Relaxed structures: Pb2SSe

One point defect at a time was put into Pb2SSe: S vacancy; Pb vacancy; H interstitial. The perfect cell has 28 atoms. Its lattice was held, and the atoms relaxed.

A neutral S vacancy in Pb2SSe (R-3m), 28-atom cell, relaxed in PBEsol (Quantum ESPRESSO):
{"group": "R-3", "cell": {"a": 11.22, "c": 20.77}, "sites": [["Pb", "6c", 0, 0, 0.2532], ["Pb", "18f", 0.0437, 0.8113, 0.9214], ["Pb", "18f", 0.0491, 0.8101, 0.4133], ["S", "18f", 0.0496, 0.81, 0.6667], ["Se", "3b", 0, 0, 0.5], ["Se", "18f", 0.0426, 0.8053, 0.1672]]}
